Relaxed structures: In4P2AsSb

In In4P2AsSb, a fraction x of the Sb atoms was replaced by Bi. Every composition used one cell of 24 atoms with 3 of these sites, and the atoms and the lattice relaxed.

In4P2AsSb (P1), relaxed in PBEsol (VASP):
24
Lattice="1.2979 -4.3021 -7.3648 -5.8675 2.146 -7.3643 7.1546 6.4362 0.0105" pbc="T T T"
In -1.219 -0.011 -12.962
P 1.277 4.284 -12.462
In 1.757 2.136 -11.072
Sb -2.643 -0.006 -10.596
Sb 4.516 2.136 -10.589
In -1.845 -2.154 -9.073
In -1.848 2.141 -9.069
P 0.676 -2.155 -8.711
P 0.673 2.14 -8.707
P 0.669 6.435 -8.703
In 1.279 -0.008 -7.371
In 8.437 2.134 -7.364
In 1.276 4.287 -7.367
As 3.889 -0.009 -6.892
As -3.273 2.144 -6.896
As 3.886 4.286 -6.889
In -2.513 -0.003 -5.601
In 4.645 2.138 -5.594
P -0.014 -0.004 -5.104
P -0.018 4.291 -5.101
In 0.462 2.143 -3.711
In 7.621 4.285 -3.704
Sb 3.221 2.143 -3.228
In 4.016 4.29 -1.701

In4P2AsBi (P1), relaxed in PBEsol (VASP):
24
Lattice="1.3017 -4.3254 -7.4233 -5.9261 2.1571 -7.4299 7.2136 6.4667 0.0198" pbc="T T T"
In -1.225 -0.013 -13.103
P 1.266 4.304 -12.576
In 1.703 2.146 -11.168
Bi -2.69 -0.009 -10.691
Bi 4.529 2.141 -10.676
In -1.842 -2.169 -9.101
In -1.847 2.148 -9.096
P 0.684 -2.166 -8.766
P 0.679 2.15 -8.761
P 0.674 6.467 -8.757
In 1.299 -0.008 -7.429
In 1.294 4.308 -7.424
As 3.914 -0.011 -6.938
As -3.309 2.155 -6.949
As 3.909 4.305 -6.933
In -2.522 -0.004 -5.684
In 4.697 2.146 -5.669
P -0.026 -0.003 -5.161
P -0.031 4.313 -5.157
In 0.406 2.155 -3.749
In 7.625 4.305 -3.733
Bi 3.232 2.15 -3.257
In 4.074 4.307 -1.662
In 0.002 0.001 -0.01
